Crystal record: Rb2SnBr2Cl4 (I4/mmm)

Rb2SnBr2Cl4 was built from K2SnBr6 (Fm-3m) by replacing K by Rb, then replacing 66.7% of the Br by Cl in an ordered pattern.

Method
Structure relaxed by PBEsol in the program VASP. Also run on that structure: G0W0@PBE (VASP). Relaxed separately: the machine-learned potential SevenNet-l3i5.

Computing times, on virtual CPUs of a shared server
Method | k-points | One run
PBEsol (VASP) | 4×4×4 | not given
r2SCAN (GPAW) | 4×4×4 | 3.4 min on 2 CPUs
HSE06@PBE (GPAW) | 2×2×2 | 49 s on 2 CPUs
G0W0@PBE (VASP) | 2×2×2 | not given
SevenNet-l3i5 | n/a | under 1 s on 1 CPU
One run is the wall time to compute the 9-atom cell from scratch, at fixed geometry with those k-points, plus any analysis of its bands, orbitals and charges, which differs between methods.

The G0W0@PBE gap is rough, as its k-mesh is coarse. The formation energy's elemental references include the Br2 molecule.

Structure
The crystal is tetragonal (I4/mmm). Its primitive cell in extended XYZ format, in Å:
9
Lattice="0 5.148 5.1335 5.148 0 5.1335 5.148 5.148 0" pbc="T T T"
Rb 7.722 7.722 7.7
Rb 2.574 2.574 2.567
Br 5.148 5.148 2.6
Br 5.148 5.148 7.667
Cl 2.453 5.148 5.133
Cl 5.148 2.453 5.133
Cl 7.843 5.148 5.133
Cl 5.148 7.843 5.133
Sn 0 0 0

Sn has 2 Br at 2.60 and 4 Cl at 2.45 Å.

Properties
Property | Method and value
Band gap (eV) | PBEsol gives 1.85, G0W0@PBE gives 4.21
Formation energy (eV/atom) | PBEsol gives −1.483, SevenNet-l3i5 gives −1.450
Volume per atom (Å³) | PBEsol gives 30.23, SevenNet-l3i5 gives 33.37
Mean static permittivity | PBEsol gives 8.7
Harmonic-mean electron mass (m_e) | PBEsol gives 0.412
Mean electronic permittivity | PBEsol gives 3.16

In PBEsol the gap is direct; the valence edge is mainly Br p and Cl p; the conduction edge is mainly Sn s and Cl p.

Stability
At 0 K, PBEsol finds a vibration that is very soft or unstable. Its PBEsol energy of mixing from Rb2SnBr6 and Rb2SnCl6 in the Fm-3m structure is +4 meV/atom.